Relaxed structures: La3NiSi3

Films of La3NiSi3 with (010) faces were cut to different thicknesses. Each has the bulk's composition, and bare surfaces. Indices refer to the conventional cell of the ordered crystal (Imm2). The in-plane lattice was held at the bulk's, and all atoms relaxed.

La3NiSi3 (Imm2), relaxed in r2SCAN:
{"group": "Imm2", "cell": {"a": 4.091, "b": 4.41, "c": 18.272}, "sites": [["La", "2a", 0, 0, 0.634], ["La", "2a", 0, 0, 0.998], ["La", "2b", 0, 0.5, 0.3193], ["Ni", "2b", 0, 0.5, 0.8862], ["Si", "2a", 0, 0, 0.1822], ["Si", "2a", 0, 0, 0.4497], ["Si", "2b", 0, 0.5, 0.7621]]}

La3NiSi3 (Imm2), relaxed in PBEsol:
{"group": "Imm2", "cell": {"a": 4.04, "b": 4.331, "c": 18.051}, "sites": [["La", "2a", 0, 0, 0.6323], ["La", "2a", 0, 0, 0.9996], ["La", "2b", 0, 0.5, 0.3192], ["Ni", "2b", 0, 0.5, 0.8867], ["Si", "2a", 0, 0, 0.1823], ["Si", "2a", 0, 0, 0.4499], ["Si", "2b", 0, 0.5, 0.7615]]}

La3NiSi3 (Imm2), relaxed in r2SCAN+rVV10:
{"group": "Imm2", "cell": {"a": 4.078, "b": 4.392, "c": 18.19}, "sites": [["La", "2a", 0, 0, 0.6333], ["La", "2a", 0, 0, 0.9986], ["La", "2b", 0, 0.5, 0.3194], ["Ni", "2b", 0, 0.5, 0.8864], ["Si", "2a", 0, 0, 0.1821], ["Si", "2a", 0, 0, 0.4499], ["Si", "2b", 0, 0.5, 0.7619]]}

The (010) surface of La3NiSi3 (Imm2), 4.3 Å film, relaxed in r2SCAN:
14
Lattice="18.273 0 0 0 4.0906 0 0 0 15.1653" pbc="T T F"
La 8.625 2.045 5.826
La 12.641 0 5.94
La 16.264 2.045 6.415
Si 5.72 2.045 7.13
Si 4.377 0 7.287
Si 10.038 0 7.328
Ni 11.197 2.045 7.45
Ni 2.06 0 7.716
Si 0.902 2.045 7.837
Si 13.513 2.045 7.878
Si 14.856 0 8.035
La 7.128 0 8.75
La 3.505 2.045 9.225
La 17.761 0 9.339

The (010) surface of La3NiSi3 (Imm2), 4.3 Å film, relaxed in PBEsol:
14
Lattice="18.0511 0 0 0 4.0397 0 0 0 15.1653" pbc="T T F"
La 8.522 2.02 5.845
La 12.526 0 6.03
La 16.048 2.02 6.494
Si 5.656 2.02 7.018
Si 4.304 0 7.177
Si 9.916 0 7.375
Ni 11.053 2.02 7.509
Ni 2.027 0 7.656
Si 0.891 2.02 7.791
Si 13.33 2.02 7.988
Si 14.682 0 8.147
La 7.023 0 8.672
La 3.5 2.02 9.135
La 17.548 0 9.32

The (010) surface of La3NiSi3 (Imm2), 4.3 Å film, relaxed in r2SCAN+rVV10:
14
Lattice="18.1908 0 0 0 4.0771 0 0 0 15.1653" pbc="T T F"
La 8.59 2.039 5.818
La 12.591 0 5.952
La 16.192 2.039 6.42
Si 5.697 2.039 7.103
Si 4.354 0 7.261
Si 9.989 0 7.343
Ni 11.14 2.039 7.471
Ni 2.044 0 7.694
Si 0.894 2.039 7.823
Si 13.449 2.039 7.904
Si 14.793 0 8.062
La 7.096 0 8.745
La 3.495 2.039 9.213
La 17.685 0 9.347

The (010) surface of La3NiSi3 (Imm2), 6.5 Å film, relaxed in r2SCAN:
21
Lattice="18.273 0 0 0 4.0906 0 0 0 17.3306" pbc="T T F"
Ni 1.985 0 6.428
Si 4.306 0 6.49
Si 0.98 2.045 6.536
Si 5.656 2.045 6.495
La 15.986 2.045 6.514
La 12.519 0 6.706
La 9.039 2.045 6.661
La 6.6 0 8.665
Si 10.025 0 8.665
Si 15.072 0 8.665
La 18.261 0 8.665
La 3.27 2.045 8.665
Ni 11.334 2.045 8.665
Si 13.673 2.045 8.665
La 12.519 0 10.624
La 9.039 2.045 10.67
Si 4.306 0 10.841
Si 0.98 2.045 10.795
Si 5.656 2.045 10.836
La 15.986 2.045 10.816
Ni 1.985 0 10.903

The (010) surface of La3NiSi3 (Imm2), 6.5 Å film, relaxed in PBEsol:
21
Lattice="18.0511 0 0 0 4.0397 0 0 0 17.3306" pbc="T T F"
Ni 1.971 0 6.493
Si 4.271 0 6.547
La 15.763 2.02 6.547
Si 0.938 2.02 6.579
Si 5.636 2.02 6.567
La 12.354 0 6.725
La 8.937 2.02 6.661
La 6.589 0 8.665
Si 9.897 0 8.665
Si 14.876 0 8.665
La 18.003 0 8.665
La 3.224 2.02 8.665
Ni 11.179 2.02 8.665
Si 13.493 2.02 8.665
La 12.354 0 10.606
La 8.937 2.02 10.67
Ni 1.971 0 10.838
Si 4.271 0 10.783
Si 0.938 2.02 10.751
Si 5.636 2.02 10.763
La 15.763 2.02 10.783

The (010) surface of La3NiSi3 (Imm2), 6.5 Å film, relaxed in r2SCAN+rVV10:
21
Lattice="18.1908 0 0 0 4.0771 0 0 0 17.3306" pbc="T T F"
Ni 1.976 0 6.436
Si 4.289 0 6.489
Si 0.972 2.039 6.537
Si 5.64 2.039 6.496
La 15.912 2.039 6.515
La 12.456 0 6.701
La 9.001 2.039 6.651
La 6.583 0 8.665
Si 9.984 0 8.665
Si 15.001 0 8.665
La 18.173 0 8.665
La 3.257 2.039 8.665
Ni 11.277 2.039 8.665
Si 13.604 2.039 8.665
La 12.456 0 10.63
La 9.001 2.039 10.679
Si 4.289 0 10.842
Si 0.972 2.039 10.794
Si 5.64 2.039 10.834
La 15.912 2.039 10.816
Ni 1.976 0 10.894

The (010) surface of La3NiSi3 (Imm2), 8.7 Å film, relaxed in r2SCAN:
28
Lattice="18.273 0 0 0 4.0906 0 0 0 19.4959" pbc="T T F"
La 12.634 0 6.264
La 8.794 2.045 6.273
La 16.229 2.045 6.375
Si 5.567 2.045 6.802
Si 4.201 0 6.852
Ni 1.914 0 7.072
Si 0.976 2.045 7.056
Si 10.095 0 7.979
Ni 11.301 2.045 7.975
Si 15.045 0 8.32
Si 13.631 2.045 8.276
La 6.642 0 8.875
La 18.253 0 9.129
La 3.305 2.045 9.122
La 12.442 0 10.374
La 9.116 2.045 10.367
La 15.779 2.045 10.621
Si 4.495 0 11.22
Si 5.908 2.045 11.176
Ni 2.164 0 11.521
Si 0.959 2.045 11.516
Si 10.113 0 12.44
Ni 11.05 2.045 12.424
Si 13.337 2.045 12.644
Si 14.703 0 12.694
La 7.093 0 13.121
La 17.93 0 13.223
La 3.498 2.045 13.232

The (010) surface of La3NiSi3 (Imm2), 8.7 Å film, relaxed in PBEsol:
28
Lattice="18.0511 0 0 0 4.0397 0 0 0 19.4959" pbc="T T F"
La 8.706 2.02 6.331
La 12.472 0 6.366
La 15.979 2.02 6.442
Si 5.551 2.02 6.84
Si 4.178 0 6.867
Ni 1.906 0 7.068
Si 0.936 2.02 7.058
Si 9.955 0 8.074
Ni 11.151 2.02 8.063
Si 14.86 0 8.388
Si 13.461 2.02 8.365
La 6.611 0 8.869
La 18.003 0 9.103
La 3.257 2.02 9.083
La 12.282 0 10.413
La 8.977 2.02 10.393
La 15.637 2.02 10.627
Si 4.435 0 11.131
Si 5.835 2.02 11.108
Ni 2.126 0 11.433
Si 0.929 2.02 11.422
Si 9.961 0 12.438
Ni 10.931 2.02 12.428
Si 13.203 2.02 12.629
Si 14.576 0 12.656
La 6.954 0 13.054
La 3.447 2.02 13.13
La 17.732 0 13.165

The (010) surface of La3NiSi3 (Imm2), 8.7 Å film, relaxed in r2SCAN+rVV10:
28
Lattice="18.1908 0 0 0 4.0771 0 0 0 19.4959" pbc="T T F"
La 12.566 0 6.263
La 8.753 2.039 6.268
La 16.156 2.039 6.369
Si 5.553 2.039 6.818
Si 4.188 0 6.863
Ni 1.907 0 7.087
Si 0.973 2.039 7.054
Si 10.038 0 7.994
Ni 11.245 2.039 7.983
Si 14.978 0 8.316
Si 13.568 2.039 8.277
La 6.632 0 8.888
La 18.164 0 9.129
La 3.287 2.039 9.132
La 12.383 0 10.364
La 9.068 2.039 10.366
La 15.727 2.039 10.608
Si 4.473 0 11.219
Si 5.883 2.039 11.18
Ni 2.15 0 11.513
Si 0.943 2.039 11.502
Si 10.068 0 12.442
Ni 11.003 2.039 12.409
Si 13.283 2.039 12.633
Si 14.648 0 12.678
La 7.061 0 13.127
La 17.848 0 13.228
La 3.471 2.039 13.233

The (010) surface of La3NiSi3 (Imm2), 10.8 Å film, relaxed in r2SCAN:
35
Lattice="18.273 0 0 0 4.0906 0 0 0 21.6613" pbc="T T F"
Si 4.31 0 6.396
Ni 1.996 0 6.474
Si 5.653 2.045 6.522
La 9.064 2.045 6.526
La 15.94 2.045 6.473
Si 0.963 2.045 6.578
La 12.504 0 6.651
Ni 11.257 2.045 8.448
Si 10.043 0 8.524
La 6.662 0 8.623
Si 14.998 0 8.585
La 18.25 0 8.642
La 3.277 2.045 8.66
Si 13.556 2.045 8.65
Ni 2.099 0 10.831
Si 4.373 0 10.831
La 12.469 0 10.831
Si 0.966 2.045 10.831
Si 5.839 2.045 10.831
La 9.206 2.045 10.831
La 15.865 2.045 10.831
La 6.662 0 13.039
La 18.25 0 13.019
La 3.277 2.045 13.001
Si 13.556 2.045 13.011
Si 10.043 0 13.137
Si 14.998 0 13.076
Ni 11.257 2.045 13.213
La 12.504 0 15.01
Si 0.963 2.045 15.083
Si 5.653 2.045 15.139
La 9.064 2.045 15.135
Ni 1.996 0 15.187
La 15.94 2.045 15.188
Si 4.31 0 15.266

The (010) surface of La3NiSi3 (Imm2), 10.8 Å film, relaxed in PBEsol:
35
Lattice="18.0511 0 0 0 4.0397 0 0 0 21.6613" pbc="T T F"
Si 4.267 0 6.489
Ni 1.97 0 6.556
Si 5.622 2.02 6.61
La 8.941 2.02 6.586
La 15.726 2.02 6.558
La 12.352 0 6.721
Si 0.922 2.02 6.661
Ni 11.114 2.02 8.508
Si 9.915 0 8.563
Si 14.81 0 8.639
La 6.62 0 8.665
La 18 0 8.692
La 3.248 2.02 8.691
Si 13.396 2.02 8.708
Ni 2.069 0 10.831
Si 4.334 0 10.831
La 12.303 0 10.831
Si 0.96 2.02 10.831
Si 5.777 2.02 10.831
La 9.078 2.02 10.831
La 15.699 2.02 10.831
La 6.62 0 12.996
Si 14.81 0 13.022
La 18 0 12.97
La 3.248 2.02 12.97
Si 13.396 2.02 12.954
Si 9.915 0 13.098
Ni 11.114 2.02 13.153
La 12.352 0 14.94
Si 0.922 2.02 15
Ni 1.97 0 15.105
Si 5.622 2.02 15.051
La 8.941 2.02 15.075
La 15.726 2.02 15.103
Si 4.267 0 15.172

The (010) surface of La3NiSi3 (Imm2), 10.8 Å film, relaxed in r2SCAN+rVV10:
35
Lattice="18.1908 0 0 0 4.0771 0 0 0 21.6613" pbc="T T F"
Si 4.295 0 6.408
Ni 1.985 0 6.486
Si 5.638 2.039 6.529
La 9.018 2.039 6.522
La 15.87 2.039 6.48
Si 0.955 2.039 6.584
La 12.443 0 6.659
Si 9.991 0 8.529
Ni 11.203 2.039 8.461
La 6.645 0 8.632
Si 14.931 0 8.594
La 18.164 0 8.651
La 3.265 2.039 8.666
Si 13.495 2.039 8.661
Ni 2.088 0 10.831
Si 4.356 0 10.831
La 12.404 0 10.831
Si 0.957 2.039 10.831
Si 5.816 2.039 10.831
La 9.159 2.039 10.831
La 15.806 2.039 10.831
La 6.645 0 13.029
La 18.164 0 13.01
La 3.265 2.039 12.995
Si 13.495 2.039 13
Si 9.991 0 13.132
Si 14.931 0 13.067
Ni 11.203 2.039 13.201
La 12.443 0 15.002
Si 0.955 2.039 15.078
Si 5.638 2.039 15.132
La 9.018 2.039 15.139
Ni 1.985 0 15.175
La 15.87 2.039 15.181
Si 4.295 0 15.253
